Computed properties of GdNiO2 (P4/mmm)

GdNiO2 was modelled from LaNiO2 (P4/mmm) by replacing La by Gd.

How was it computed?
Structure relaxed by PBEsol in our DFT code. Relaxed separately: the hybrid HSE06 (our DFT code).

Computing times, on virtual CPUs of a shared AMD EPYC server
Method | k-points | One run
PBEsol (our DFT code) | 10×10×12 | 42 s on 1 CPU
r2SCAN+SOC (VASP) | 10×10×12 | not given
r2SCAN (VASP) | 10×10×12 | not given
mBEEF (VASP) | 10×10×12 | not given
HSE06 (our DFT code) | 8×8×10 | 36 s on 6 CPUs
HISS (our DFT code) | 8×8×10 | 52 s on 6 CPUs
PBEsol+DMFT (w2dynamics) | 20×18×18 | not given
One run is the wall time to compute the 4-atom cell from scratch, at fixed geometry with those k-points, plus any analysis of its bands, orbitals and charges, which differs between methods. DMFT's k-points and times are for primitive cells, which can have fewer atoms, and one run covers its bands and all the iterations of its loop.

A machine-learned potential finds that this structure, once disturbed, distorts and gains at least 62 meV per atom. PBEsol: Without U the 4f levels lie too near the Fermi level. HSE06: An open 4f shell can settle in one of several states, which need not be the lowest. HSE06 tends to make a metal's bands too wide and its moments too large, so a GGA is often nearer to measurement. Bulk GdNiO2 was computed with parallel spins. At its relaxed geometry under PBEsol, the lower of two antiparallel starts ends within 15 meV per magnetic atom, so the true order is left open.

Where are the atoms?
data_GdNiO2
_symmetry_space_group_name_H-M 'P4/mmm'
_symmetry_Int_Tables_number 123
_cell_length_a 3.816
_cell_length_b 3.816
_cell_length_c 3.161
_cell_angle_alpha 90
_cell_angle_beta 90
_cell_angle_gamma 90
loop_
_atom_site_label
_atom_site_fract_x
_atom_site_fract_y
_atom_site_fract_z
O1 0 0.5 0.5
Ni1 0.5 0.5 0.5
Gd1 0 0 0

What is known of its stability?
At 0 K, PBEsol finds no imaginary vibration at the zone centre, though HSE06 finds it unstable, with imaginary vibration at the zone centre (down to 205i cm⁻¹).

What does the calculation predict?
Method | Formation energy (eV/atom) | Spin moment per atom (μB) | Volume per atom (Å³) | Bulk modulus (GPa)
PBEsol | −2.200 | 1.73 | 11.51 | 179
HSE06 | −2.347 | 1.99 | 11.97 | 163

It has no band gap in PBEsol, and the states at the Fermi level are mainly Ni d and Gd f. It has none in HSE06 or HISS either. Dynamical mean-field theory (PBEsol+DMFT in w2dynamics; U = 8.9 eV and J = 0.93 eV on Ni d; a static U of 8 eV on O p; no 4f states) describes the paramagnet at 600 K. Such results depend on U and J, and some true Mott insulators stay metals. The paramagnet is a metal whose quasiparticles are damped, so its mass enhancement is rough. It has a mass enhancement of 9.1 and unscreened d moments of up to 0.7 μB.